Pb5S2SeTe2 (C2/m)

The starting structure is that of PbS (Fm-3m), with 2/5 of the S replaced by Te and 1/5 of the S replaced by Se in one ordered arrangement.

Method
HSE06: hybrid DFT, gave the structure
r2SCAN: meta-GGA DFT, relaxed for itself
r2SCAN+SOC: meta-GGA DFT, at the HSE06 geometry
PET-OMAD-S: machine-learned potential, relaxed for itself

Computing times, on virtual CPUs of a shared AMD EPYC server
Method | k-points | One run
HSE06 | 6×6×6 | 54 s on 12 CPUs
r2SCAN | 6×6×6 | 1.8 min on 2 CPUs
r2SCAN+SOC | 6×6×6 | 74 s on 6 CPUs
HISS | 3×3×3 | 38 s on 2 CPUs
PET-OMAD-S | n/a | under 1 s on 1 CPU
One run is the wall time to compute the 10-atom cell from scratch, at fixed geometry with those k-points, plus any analysis of its bands, orbitals and charges, which differs between methods.

The formation energy's elemental references include the S8 molecule.

Structure
The crystal is monoclinic (C2/m). Its primitive cell in extended XYZ format, in Å:
10
Lattice="0 -4.397 0 -7.3038 2.1985 0.0007 -1.991 2.1985 -9.391" pbc="T T T"
S -8.108 2.198 -6.579
S -1.187 -2.198 -2.812
Se -4.647 0 -4.695
Te -4.095 2.198 -8.381
Te -5.2 -2.198 -1.009
Pb -6.704 2.198 -3.809
Pb -2.59 -2.198 -5.581
Pb -6.185 0 -7.32
Pb 0 -2.198 0
Pb -3.11 0 -2.07

Properties
Property | Method and value
Band gap (eV) | HSE06 gives 0.92, r2SCAN gives 0.82, r2SCAN+SOC gives 0.13
Formation energy (eV/atom) | HSE06 gives −0.510, r2SCAN gives −0.590, PET-OMAD-S gives −0.455
Volume per atom (Å³) | HSE06 gives 30.16, r2SCAN gives 30.32, PET-OMAD-S gives 29.21
Bulk modulus (GPa) | PET-OMAD-S gives 46
Harmonic-mean hole mass (m_e) | r2SCAN gives 0.16
Shear modulus (GPa) | PET-OMAD-S gives 23
Debye temperature from elasticity (K) | PET-OMAD-S gives 182

In HSE06 the gap is nearly direct.

Stability
The polar vibrations of monochalcogenides of Ge, Sn or Pb are sensitive to the pseudopotential, the basis and, with a narrow gap or none, the k-mesh. Under one functional, two programs can differ on them by tens of cm⁻¹, and even on whether the cell is stable, so a difference between methods needn't come from the functional. At 0 K, PBEsol in a DFT program finds no imaginary vibration at the zone centre.